Hf6AuAs2 (P-62m)

The starting structure is a calculated one from the Alexandria database (agm002253228).

The geometry is from r2SCAN (our DFT code, 500 eV cutoff) under symmetry constraints. Single-point runs followed with the hybrid HSE06 (our DFT code). Values from PBEsol (our DFT code) and the machine-learned potential MACE-MPA-0 follow a separate relaxation.

Computing times, on virtual CPUs of a shared AMD EPYC server
Method | k-points | One run
r2SCAN (our DFT code) | 5×5×8 | 76 s on 1 CPU
r2SCAN (VASP) | 5×5×8 | not given
PBEsol (our DFT code) | 5×5×8 | 46 s on 1 CPU
HSE06 (our DFT code) | 5×5×8 | 72 s on 8 CPUs
MACE-MPA-0 | n/a | under 1 s on 1 CPU
One run is the wall time to compute the 9-atom cell from scratch, at fixed geometry with those k-points, plus any analysis of its bands, orbitals and charges, which differs between methods.

HSE06 tends to make a metal's bands too wide and its moments too large, so a GGA is often nearer to measurement. The density of states is a broadened average over interpolated bands, and can be 20% or more from the value at the Fermi level itself.

data_Hf6AuAs2
_symmetry_space_group_name_H-M 'P-62m'
_symmetry_Int_Tables_number 189
_cell_length_a 7.453
_cell_length_b 7.453
_cell_length_c 3.683
_cell_angle_alpha 90
_cell_angle_beta 90
_cell_angle_gamma 120
loop_
_atom_site_label
_atom_site_fract_x
_atom_site_fract_y
_atom_site_fract_z
As1 0.3333 0.6667 0.5
Hf1 0 0.4108 0
Hf2 0 0.7373 0.5
Au1 0 0 0

At 0 K, PBEsol finds no imaginary vibration at the zone centre.

Property | r2SCAN | HSE06 | PBEsol | MACE-MPA-0
Formation energy (eV/atom) | −0.677 | n/a | −0.654 | −0.574
Volume per atom (Å³) | 19.69 | n/a | 19.25 | 19.65
Bulk modulus (GPa) | n/a | n/a | 146 | 146
Density of states at E_F (states/eV per atom) | 0.52 | 0.44 | 0.59 | n/a
Shear modulus (GPa) | n/a | n/a | 71 | 54
Debye temperature from elasticity (K) | n/a | n/a | 284 | 250
Highest phonon at Γ (cm⁻¹) | n/a | n/a | 213 | 179

It has no band gap in r2SCAN, and the states at the Fermi level are mainly Hf d. It has none in HSE06 either.